Relaxed structures: V3Ru4Ni

Films of V3Ru4Ni with (100) faces were cut to different thicknesses. Each has the bulk's composition, and bare surfaces. Indices refer to the conventional cell of the ordered crystal (I4/mmm). On the cubic axes of the simpler crystal in which V and Ni aren't told apart, (100) is of the type {110}. The in-plane lattice was held at the bulk's, and all atoms relaxed.

V3Ru4Ni (I4/mmm), relaxed in PBEsol:
{"group": "I4/mmm", "cell": {"a": 4.193, "c": 11.693}, "sites": [["Ni", "2b", 0, 0, 0.5], ["Ru", "8g", 0, 0.5, 0.1285], ["V", "2a", 0, 0, 0], ["V", "4e", 0, 0, 0.2605]]}

V3Ru4Ni (I4/mmm), relaxed in r2SCAN+rVV10:
{"group": "I4/mmm", "cell": {"a": 4.201, "c": 11.732}, "sites": [["Ni", "2b", 0, 0, 0.5], ["Ru", "8g", 0, 0.5, 0.1285], ["V", "2a", 0, 0, 0], ["V", "4e", 0, 0, 0.2607]]}

The (100) surface of V3Ru4Ni (I4/mmm), 4.2 Å film, relaxed in r2SCAN:
16
Lattice="11.769 0 0 0 4.2109 0 0 0 15.0967" pbc="T T F"
Ni 0 2.105 6.366
V 2.843 2.105 6.489
V 5.884 2.105 6.519
V 8.926 2.105 6.489
Ru 4.345 0 6.613
Ru 7.424 0 6.613
Ru 1.432 0 6.695
Ru 10.337 0 6.695
Ru 4.453 2.105 8.402
Ru 7.316 2.105 8.402
Ru 1.54 2.105 8.484
Ru 10.229 2.105 8.484
V 0 0 8.578
V 3.041 0 8.608
V 8.728 0 8.608
Ni 5.884 0 8.731

The (100) surface of V3Ru4Ni (I4/mmm), 4.2 Å film, relaxed in PBEsol:
16
Lattice="11.6934 0 0 0 4.1933 0 0 0 15.0967" pbc="T T F"
Ni 0 2.097 6.359
V 2.814 2.097 6.491
V 5.847 2.097 6.486
V 8.879 2.097 6.491
Ru 4.317 0 6.61
Ru 7.376 0 6.61
Ru 1.403 0 6.711
Ru 10.29 0 6.711
Ru 4.443 2.097 8.385
Ru 7.25 2.097 8.385
Ru 1.53 2.097 8.487
Ru 10.164 2.097 8.487
V 0 0 8.611
V 3.033 0 8.606
V 8.661 0 8.606
Ni 5.847 0 8.738

The (100) surface of V3Ru4Ni (I4/mmm), 4.2 Å film, relaxed in r2SCAN+rVV10:
16
Lattice="11.7328 0 0 0 4.2006 0 0 0 15.0967" pbc="T T F"
Ni 0 2.1 6.369
V 2.832 2.1 6.483
V 5.866 2.1 6.501
V 8.901 2.1 6.483
Ru 4.332 0 6.61
Ru 7.401 0 6.61
Ru 1.424 0 6.702
Ru 10.309 0 6.702
Ru 4.443 2.1 8.395
Ru 7.29 2.1 8.395
Ru 1.535 2.1 8.486
Ru 10.198 2.1 8.486
V 0 0 8.595
V 3.034 0 8.614
V 8.698 0 8.614
Ni 5.866 0 8.727

The (100) surface of V3Ru4Ni (I4/mmm), 6.3 Å film, relaxed in r2SCAN:
24
Lattice="11.769 0 0 0 4.2109 0 0 0 17.1933" pbc="T T F"
Ni 0 2.105 6.383
V 2.783 2.105 6.454
V 8.986 2.105 6.454
Ru 1.436 0 6.643
Ru 4.368 0 6.574
Ru 7.401 0 6.574
Ru 10.333 0 6.643
V 5.884 2.105 6.69
V 0 0 8.597
V 3.033 0 8.597
Ni 5.884 0 8.597
V 8.736 0 8.597
Ru 1.474 2.105 8.597
Ru 4.306 2.105 8.597
Ru 7.463 2.105 8.597
Ru 10.295 2.105 8.597
V 5.884 2.105 10.503
Ru 1.436 0 10.55
Ru 4.368 0 10.62
Ru 7.401 0 10.62
Ru 10.333 0 10.55
V 2.783 2.105 10.739
V 8.986 2.105 10.739
Ni 0 2.105 10.81

The (100) surface of V3Ru4Ni (I4/mmm), 6.3 Å film, relaxed in PBEsol:
24
Lattice="11.6934 0 0 0 4.1933 0 0 0 17.1933" pbc="T T F"
Ni 0 2.097 6.39
V 2.769 2.097 6.464
V 8.924 2.097 6.464
Ru 1.425 0 6.65
Ru 4.334 0 6.575
Ru 7.36 0 6.575
Ru 10.268 0 6.65
V 5.847 2.097 6.7
V 0 0 8.597
V 3.014 0 8.597
Ni 5.847 0 8.597
V 8.679 0 8.597
Ru 1.458 2.097 8.597
Ru 4.28 2.097 8.597
Ru 7.413 2.097 8.597
Ru 10.235 2.097 8.597
Ru 1.425 0 10.544
Ru 10.268 0 10.544
V 5.847 2.097 10.494
Ru 4.334 0 10.619
Ru 7.36 0 10.619
V 2.769 2.097 10.729
V 8.924 2.097 10.729
Ni 0 2.097 10.803

The (100) surface of V3Ru4Ni (I4/mmm), 6.3 Å film, relaxed in r2SCAN+rVV10:
24
Lattice="11.7328 0 0 0 4.2006 0 0 0 17.1933" pbc="T T F"
Ni 0 2.1 6.389
V 2.78 2.1 6.451
V 8.953 2.1 6.451
Ru 1.431 0 6.645
Ru 4.355 0 6.574
Ru 7.378 0 6.574
Ru 10.302 0 6.645
V 5.866 2.1 6.684
V 0 0 8.597
V 3.025 0 8.597
Ni 5.866 0 8.597
V 8.707 0 8.597
Ru 1.472 2.1 8.597
Ru 4.297 2.1 8.597
Ru 7.436 2.1 8.597
Ru 10.261 2.1 8.597
Ru 1.431 0 10.548
Ru 10.302 0 10.548
V 5.866 2.1 10.509
Ru 4.355 0 10.619
Ru 7.378 0 10.619
V 2.78 2.1 10.742
V 8.953 2.1 10.742
Ni 0 2.1 10.804

The (100) surface of V3Ru4Ni (I4/mmm), 8.4 Å film, relaxed in r2SCAN:
32
Lattice="11.769 0 0 0 4.2109 0 0 0 19.29" pbc="T T F"
Ni 0 2.105 6.357
V 2.729 2.105 6.417
V 9.04 2.105 6.417
Ru 4.304 0 6.528
Ru 7.465 0 6.528
Ru 1.359 0 6.723
Ru 10.41 0 6.723
V 5.884 2.105 6.659
V 3.049 0 8.542
Ni 5.884 0 8.542
V 8.72 0 8.542
Ru 4.315 2.105 8.488
Ru 7.454 2.105 8.488
Ru 1.461 2.105 8.594
Ru 10.308 2.105 8.594
V 0 0 8.795
V 5.884 2.105 10.495
Ru 4.424 0 10.696
Ru 7.345 0 10.696
Ni 0 2.105 10.748
V 2.836 2.105 10.748
V 8.933 2.105 10.748
Ru 1.569 0 10.802
Ru 10.2 0 10.802
V 0 0 12.631
Ru 4.526 2.105 12.567
Ru 7.243 2.105 12.567
Ru 1.58 2.105 12.762
Ru 10.189 2.105 12.762
V 3.155 0 12.873
Ni 5.884 0 12.933
V 8.614 0 12.873

The (100) surface of V3Ru4Ni (I4/mmm), 8.4 Å film, relaxed in PBEsol:
32
Lattice="11.6934 0 0 0 4.1933 0 0 0 19.29" pbc="T T F"
Ni 0 2.097 6.357
V 2.701 2.097 6.418
V 8.992 2.097 6.418
Ru 4.269 0 6.538
Ru 7.424 0 6.538
V 5.847 2.097 6.644
Ru 1.345 0 6.749
Ru 10.349 0 6.749
Ru 4.286 2.097 8.462
Ru 7.408 2.097 8.462
V 3.023 0 8.56
Ni 5.847 0 8.564
V 8.671 0 8.56
Ru 1.443 2.097 8.589
Ru 10.25 2.097 8.589
V 0 0 8.847
V 5.847 2.097 10.443
Ru 4.403 0 10.701
Ru 7.29 0 10.701
Ni 0 2.097 10.726
V 2.824 2.097 10.73
V 8.869 2.097 10.73
Ru 1.561 0 10.828
Ru 10.133 0 10.828
Ru 4.502 2.097 12.541
Ru 7.191 2.097 12.541
V 0 0 12.646
Ru 1.577 2.097 12.752
Ru 10.116 2.097 12.752
V 3.145 0 12.872
Ni 5.847 0 12.933
V 8.548 0 12.872

The (100) surface of V3Ru4Ni (I4/mmm), 8.4 Å film, relaxed in r2SCAN+rVV10:
32
Lattice="11.7328 0 0 0 4.2006 0 0 0 19.29" pbc="T T F"
Ni 0 2.1 6.363
V 2.728 2.1 6.413
V 9.005 2.1 6.413
Ru 4.296 0 6.533
Ru 7.437 0 6.533
Ru 1.358 0 6.726
Ru 10.375 0 6.726
V 5.866 2.1 6.652
V 3.039 0 8.547
V 8.694 0 8.547
Ru 4.305 2.1 8.492
Ru 7.428 2.1 8.492
Ni 5.866 0 8.552
Ru 1.459 2.1 8.595
Ru 10.274 2.1 8.595
V 0 0 8.796
V 5.866 2.1 10.494
Ru 4.408 0 10.695
Ru 7.325 0 10.695
Ni 0 2.1 10.738
V 2.827 2.1 10.743
V 8.905 2.1 10.743
Ru 1.562 0 10.798
Ru 10.171 0 10.798
V 0 0 12.638
Ru 4.508 2.1 12.564
Ru 7.224 2.1 12.564
Ru 1.57 2.1 12.757
Ru 10.162 2.1 12.757
V 3.139 0 12.877
Ni 5.866 0 12.927
V 8.594 0 12.877

The (100) surface of V3Ru4Ni (I4/mmm), 10.5 Å film, relaxed in r2SCAN:
40
Lattice="11.769 0 0 0 4.2109 0 0 0 21.3866" pbc="T T F"
Ni 0 2.105 6.351
V 2.77 2.105 6.413
V 8.999 2.105 6.413
Ru 4.328 0 6.525
Ru 7.441 0 6.525
Ru 1.378 0 6.675
Ru 10.391 0 6.675
V 5.884 2.105 6.72
V 3.063 0 8.495
Ni 5.884 0 8.492
V 8.706 0 8.495
Ru 1.487 2.105 8.568
Ru 4.337 2.105 8.623
Ru 7.432 2.105 8.623
Ru 10.282 2.105 8.568
V 0 0 8.733
Ru 1.551 0 10.693
Ru 4.41 0 10.693
Ru 7.359 0 10.693
Ru 10.218 0 10.693
Ni 0 2.105 10.693
V 2.81 2.105 10.693
V 5.884 2.105 10.693
V 8.959 2.105 10.693
V 0 0 12.654
Ru 1.487 2.105 12.819
Ru 4.337 2.105 12.764
Ru 7.432 2.105 12.764
Ru 10.282 2.105 12.819
V 3.063 0 12.892
Ni 5.884 0 12.894
V 8.706 0 12.892
Ru 1.378 0 14.712
Ru 10.391 0 14.712
V 5.884 2.105 14.667
Ru 4.328 0 14.862
Ru 7.441 0 14.862
Ni 0 2.105 15.036
V 2.77 2.105 14.974
V 8.999 2.105 14.974

The (100) surface of V3Ru4Ni (I4/mmm), 10.5 Å film, relaxed in PBEsol:
40
Lattice="11.6934 0 0 0 4.1933 0 0 0 21.3866" pbc="T T F"
Ni 0 2.097 6.355
V 2.752 2.097 6.427
V 8.942 2.097 6.427
Ru 4.295 0 6.534
Ru 7.398 0 6.534
Ru 1.363 0 6.695
Ru 10.33 0 6.695
V 5.847 2.097 6.739
V 3.042 0 8.499
Ni 5.847 0 8.499
V 8.652 0 8.499
Ru 1.471 2.097 8.572
Ru 4.311 2.097 8.634
Ru 7.382 2.097 8.634
Ru 10.223 2.097 8.572
V 0 0 8.765
Ru 1.548 0 10.693
Ru 4.386 0 10.693
Ru 7.308 0 10.693
Ru 10.145 0 10.693
Ni 0 2.097 10.693
V 2.801 2.097 10.693
V 5.847 2.097 10.693
V 8.893 2.097 10.693
V 0 0 12.622
Ru 1.471 2.097 12.815
Ru 4.311 2.097 12.753
Ru 7.382 2.097 12.753
Ru 10.223 2.097 12.815
V 3.042 0 12.887
Ni 5.847 0 12.888
V 8.652 0 12.887
V 5.847 2.097 14.648
Ru 1.363 0 14.691
Ru 10.33 0 14.691
Ru 4.295 0 14.852
Ru 7.398 0 14.852
Ni 0 2.097 15.031
V 2.752 2.097 14.959
V 8.942 2.097 14.959

The (100) surface of V3Ru4Ni (I4/mmm), 10.5 Å film, relaxed in r2SCAN+rVV10:
40
Lattice="11.7328 0 0 0 4.2006 0 0 0 21.3866" pbc="T T F"
Ni 0 2.1 6.359
V 2.767 2.1 6.415
V 8.966 2.1 6.415
Ru 4.317 0 6.532
Ru 7.416 0 6.532
Ru 1.376 0 6.682
Ru 10.357 0 6.682
V 5.866 2.1 6.719
V 3.052 0 8.502
Ni 5.866 0 8.502
V 8.68 0 8.502
Ru 1.482 2.1 8.572
Ru 4.326 2.1 8.628
Ru 7.407 2.1 8.628
Ru 10.251 2.1 8.572
V 0 0 8.737
Ru 1.546 0 10.693
Ru 4.396 0 10.693
Ru 7.336 0 10.693
Ru 10.187 0 10.693
Ni 0 2.1 10.693
V 2.804 2.1 10.693
V 5.866 2.1 10.693
V 8.929 2.1 10.693
V 0 0 12.649
Ru 1.482 2.1 12.815
Ru 4.326 2.1 12.759
Ru 7.407 2.1 12.759
Ru 10.251 2.1 12.815
V 3.052 0 12.885
Ni 5.866 0 12.885
V 8.68 0 12.885
Ru 1.376 0 14.705
Ru 10.357 0 14.705
V 5.866 2.1 14.668
Ru 4.317 0 14.855
Ru 7.416 0 14.855
Ni 0 2.1 15.028
V 2.767 2.1 14.972
V 8.966 2.1 14.972
